Relaxed structures: W2Se3Te

The Se and Te atoms of W2Se3Te were arranged in different patterns on the sites that they share. All patterns used one cell of 12 atoms with 8 of these sites, and the atoms and the lattice relaxed.

W2Se3Te (P-6m2), P3m1 order with 15% unlike pairs, relaxed in PBE+D3(BJ) (VASP):
{"group": "P-6m2", "cell": {"a": 3.333, "c": 26.069}, "sites": [["Se", "2g", 0, 0, 0.3206], ["Se", "2i", "2/3", "1/3", 0.064], ["Se", "2i", "2/3", "1/3", 0.4361], ["Te", "2g", 0, 0, 0.1839], ["W", "1a", 0, 0, 0], ["W", "1b", 0, 0, 0.5], ["W", "2i", "2/3", "1/3", 0.2571]]}

W2Se3Te (P-6m2), P3m1 order with 9% unlike pairs, relaxed in PBE+D3(BJ) (VASP):
{"group": "P-6m2", "cell": {"a": 3.332, "c": 26.079}, "sites": [["Se", "2g", 0, 0, 0.0639], ["Se", "2i", "2/3", "1/3", 0.1799], ["Se", "2i", "2/3", "1/3", 0.3077], ["Te", "2g", 0, 0, 0.4273], ["W", "1e", "2/3", "1/3", 0], ["W", "1f", "2/3", "1/3", 0.5], ["W", "2g", 0, 0, 0.2438]]}
